Monoclinic Sr4Al2Ge2BiAs from first principles

This crystal was modelled from Sr2AlGeAs (P21/m) by replacing 50% of the As by Bi in an ordered pattern.

Method
r2SCAN: meta-GGA DFT (VASP), gave the structure
PBEsol: plane-wave DFT (VASP), relaxed for itself

Computing times, on virtual CPUs of a shared Intel Xeon server
Method | k-points | One run
r2SCAN (VASP) | 5×8×4 | not given
r2SCAN (GPAW) | 5×8×4 | 5.1 min on 8 CPUs
PBEsol (VASP) | 5×8×4 | not given
LAK (VASP) | 5×8×4 | not given
HSE06 (VASP) | 3×4×2 | not given
HSEsol (VASP) | 3×4×2 | not given
One run is the wall time to compute the 10-atom cell from scratch, at fixed geometry with those k-points, plus any analysis of its bands, orbitals and charges, which differs between methods.

The density of states is a broadened average over interpolated bands, and can be 20% or more from the value at the Fermi level itself.

Properties
Property | r2SCAN | PBEsol
Formation energy (eV/atom) | −0.695 | −0.560
Volume per atom (Å³) | 31.72 | 30.39
Density of states within 0.4 eV of E_F (states/eV per atom) | 0.20 | 0.25

It has no band gap in r2SCAN. N12 in the program VASP has no result, as its relaxation didn't settle in 14 steps. The machine-learned potential PET-OMAD-S has no result, as it relaxes the crystal to another structure.

Structure
The crystal is monoclinic (Pm). Its primitive cell in fractional coordinates:
a, b, c = 7.849, 4.298, 9.815 Å; α, β, γ = 90°, 106.7°, 90°
Al 0.4743 0.75 0.7232
Al 0.4974 0.25 0.2696
Ge 0.6778 0.75 0.2999
Ge 0.2926 0.25 0.6824
Bi 0.8238 0.75 0.8275
As 0.1829 0.25 0.1777
Sr 0.1917 0.75 0.4018
Sr 0.8268 0.25 0.5774
Sr 0.2499 0.75 0.9721
Sr 0.7828 0.25 0.0684